ZrIrCuAl (F-43m)

The starting structure is a calculated one from the Open Quantum Materials Database.

VASP relaxed the cell in r2SCAN, with PBE PAW potentials (Al, Cu, Zr_sv, Ir), a 500 eV cutoff, Gaussian smearing of 0.1 eV. That geometry also served for the hybrid HSE06 (VASP). A copy was also relaxed with PBEsol (VASP) and the machine-learned potential PET-OMat-S.

Computing times, on virtual CPUs of a shared AMD EPYC server
Method | k-points | One run
r2SCAN (VASP) | 10×10×10 | not given
r2SCAN (GPAW) | 10×10×10 | 60 s on 4 CPUs
PBEsol (VASP) | 10×10×10 | not given
r2SCAN (VASP, second run) | 10×10×10 | not given
MS1 (VASP) | 10×10×10 | not given
HSE06 (VASP) | 10×10×10 | not given
HSEsol (VASP) | 10×10×10 | not given
PET-OMat-S | n/a | under 1 s on 1 CPU
One run is the wall time to compute the 4-atom cell from scratch, at fixed geometry with those k-points, plus any analysis of its bands, orbitals and charges, which differs between methods. HSE06 (VASP) takes its exact exchange from every second k-point along each axis. HSEsol (VASP) takes its exact exchange from every second k-point along each axis.

The Fermi velocity is from interpolated bands, which at times puts it 10 to 20% too low. HSE06 tends to make a metal's bands too wide and its moments too large, so a GGA is often nearer to measurement. The density of states is a broadened average over interpolated bands, and can be 20% or more from the value at the Fermi level itself.

{"space_group": "F-43m (No. 216)", "abc_angstrom": [6.289, 6.289, 6.289], "angles": [90, 90, 90], "sites": [["Al", "4b", 0, 0, 0.5], ["Cu", "4d", 0.25, 0.25, 0.75], ["Zr", "4a", 0, 0, 0], ["Ir", "4c", 0.25, 0.25, 0.25]]}

Formation energy (eV/atom): r2SCAN gives −0.716, PBEsol gives −0.640, PET-OMat-S gives −0.644
Volume per atom (Å³): r2SCAN gives 15.55, PBEsol gives 15.33, PET-OMat-S gives 15.76
Bulk modulus (GPa): PBEsol gives 181, PET-OMat-S gives 159
Density of states at E_F (states/eV per atom): r2SCAN gives 0.67, HSE06 gives 0.57, PBEsol gives 0.71
Shear modulus (GPa): PBEsol gives 36, PET-OMat-S gives 25
Debye temperature from elasticity (K): PBEsol gives 256, PET-OMat-S gives 216
Highest phonon at Γ (cm⁻¹): PBEsol gives 267, PET-OMat-S gives 253
Mean Fermi velocity (10⁵ m/s): r2SCAN gives 3.7, HSE06 gives 4.3, PBEsol gives 3.4

It has no band gap in r2SCAN. It has none in HSE06 or HSEsol either.

At 0 K, PBEsol finds no imaginary vibration at the zone centre.